Relaxed structures: HgPbS2

In HgPbS2, every Hg atom was replaced by Mg or Zn. Each began in the structure of HgPbS2, and the atoms and the lattice relaxed within its symmetry.

MgPbS2 (P-6m2), unstable to distortion according to a learned potential, relaxed in rev-vdW-DF2 (VASP):
{"group": "P-6m2", "cell": {"a": 4.081, "c": 16.521}, "sites": [["Mg", "2g", 0, 0, 0.1347], ["Pb", "2h", "1/3", "2/3", 0.3822], ["S", "2g", 0, 0, 0.2996], ["S", "2h", "1/3", "2/3", 0.1188]]}

ZnPbS2 (P-6m2), unstable to distortion according to a learned potential, relaxed in rev-vdW-DF2 (VASP):
{"group": "P-6m2", "cell": {"a": 3.888, "c": 16.962}, "sites": [["Pb", "2h", "1/3", "2/3", 0.3807], ["S", "2g", 0, 0, 0.2932], ["S", "2h", "1/3", "2/3", 0.1124], ["Zn", "2g", 0, 0, 0.1308]]}
